K3ScH2F4 (C2/m)

K3ScH2F4 was built from K3ScF6 (C2/m) by replacing 33.3% of the F by H in an ordered pattern.

The geometry is from HSE06 (our DFT code, 420 eV cutoff) under symmetry constraints. Single-point runs followed with G0W0@r2SCAN (VASP). Values from r2SCAN (our DFT code) and the machine-learned potential PET-MAD-S 1.6 follow a separate relaxation.

Computing times, on virtual CPUs of a shared AMD EPYC server
Method | k-points | One run
HSE06 (our DFT code) | 5×5×5 | 55 s on 2 CPUs
r2SCAN (our DFT code) | 5×5×5 | 42 s on 1 CPU
r2SCAN+rVV10 (our DFT code) | 5×5×5 | 34 s on 1 CPU
DD-RSH-CAM (our DFT code) | 3×3×3 | 68 s on 1 CPU
G0W0@r2SCAN (VASP) | 3×3×3 | not given
evGW0@PBEsol (VASP) | 2×2×2 | not given
G0W0+BSE (VASP) | 4×4×4 | not given
PET-MAD-S 1.6 | n/a | under 1 s on 1 CPU
One run is the wall time to compute the 10-atom cell from scratch, at fixed geometry with those k-points, plus any analysis of its bands, orbitals and charges, which differs between methods. One run of DD-RSH-CAM (our DFT code) leaves out the run for its permittivity. The time of a method with +BSE in its name includes its semilocal bands and screening, but not the run whose gap it borrows.

The G0W0@r2SCAN gap is rough, as its basis and k-mesh aren't fully converged.

The crystal is monoclinic (C2/m). Its primitive cell in extended XYZ format, in Å:
10
Lattice="5.4248 -3.1358 0.1078 5.4248 3.1358 0.1078 -3.5397 0 5.2461" pbc="T T T"
H 2.523 0 1.043
H 4.787 0 4.419
F 4.863 -1.411 1.962
F 2.447 1.411 3.5
F 2.447 -1.411 3.5
F 4.863 1.411 1.962
K 0 0 0
K 0.108 0 3.813
K 7.202 0 1.649
Sc 3.655 0 2.731

Sc has 4 F at 2.01 and 2 H at 2.03 Å.

Property | HSE06 | G0W0@r2SCAN | r2SCAN | PET-MAD-S 1.6
Band gap (eV) | 5.38 | 7.88 | 4.25 | n/a
Formation energy (eV/atom) | −2.417 | n/a | −2.503 | −2.518
Volume per atom (Å³) | 18.09 | n/a | 17.67 | 17.52
Bulk modulus (GPa) | n/a | n/a | n/a | 28

The self-consistent evGW0@PBEsol in the program VASP gives a band gap of 7.90 eV. Excitons were added by the Bethe-Salpeter equation (G0W0+BSE, in VASP), on PBEsol bands moved rigidly to the gap of G0W0@r2SCAN. In tests, such excitons' binding energies lay up to 35% above those of published calculations. The ions are held still. In a polar crystal their screening weakens the real binding, at times severalfold if it is well under 1 eV. The equation's k-mesh and limited bands can put its refractive index 5% off, or 10% near the absorption edge. Too narrow a borrowed gap puts the excitons too low by as much, and an index too high. In G0W0+BSE, the lowest direct exciton's binding energy is 2.60 eV, the lowest bright exciton's energy is 5.28 eV and the mean refractive index at 589 nm is 1.51. The binding energy counts from the smallest direct gap, and that exciton is bright.

At 0 K, PBEsol in our DFT code finds no imaginary vibration at the zone centre, though PET-MAD-S 1.6 finds it unstable, with imaginary vibration in a supercell of 80 atoms (down to 45i cm⁻¹).